Computed properties of TaSnPt2Te8 (P2/m)

TaSnPt2Te8 was derived from TaSnPt2Se8 (P2/m; itself made from PtSe2 by substitution) by replacing Se by Te.

We optimised the atoms and lattice with plane-wave r2SCAN+D3(BJ) in VASP, keeping the symmetry. We then ran LDA (GPAW) on the result. For comparison we relaxed it with rev-vdW-DF2 (VASP).

Computing times, on virtual CPUs of a shared Intel Xeon server
Method | k-points | One run
r2SCAN+D3(BJ) (VASP) | 6×5×5 | not given
r2SCAN+D3(BJ) (GPAW) | 6×5×5 | 6.7 min on 8 CPUs
rev-vdW-DF2 (VASP) | 6×5×5 | not given
LDA (GPAW) | 6×5×5 | 3 min on 8 CPUs
r2SCAN+rVV10 (VASP) | 6×5×5 | not given
One run is the wall time to compute the 12-atom cell from scratch, at fixed geometry with those k-points, plus any analysis of its bands, orbitals and charges, which differs between methods.

A machine-learned potential finds that this structure, once disturbed, distorts and gains at least 12 meV per atom. The density of states is a broadened average over interpolated bands, and can be 20% or more from the value at the Fermi level itself.

data_TaSnPt2Te8
_symmetry_space_group_name_H-M 'P2/m'
_symmetry_Int_Tables_number 10
_cell_length_a 5.901
_cell_length_b 8.193
_cell_length_c 6.919
_cell_angle_alpha 90
_cell_angle_beta 90.07
_cell_angle_gamma 90
loop_
_atom_site_label
_atom_site_fract_x
_atom_site_fract_y
_atom_site_fract_z
Te1 0.2733 0.2352 0.6746
Te2 0.2498 0.5 0.1343
Te3 0.2453 0 0.1561
Sn1 0 0.5 0.5
Ta1 0 0 0.5
Pt1 0 0.2496 0

Formation energy (eV/atom): r2SCAN+D3(BJ) gives −0.272, rev-vdW-DF2 gives −0.216
Volume per atom (Å³): r2SCAN+D3(BJ) gives 27.88, rev-vdW-DF2 gives 27.80
Density of states within 0.4 eV of E_F (states/eV per atom): r2SCAN+D3(BJ) gives 0.51, rev-vdW-DF2 gives 0.57, LDA gives 0.58

It has no band gap in r2SCAN+D3(BJ), and the states at the Fermi level are mainly Ta d and Te p.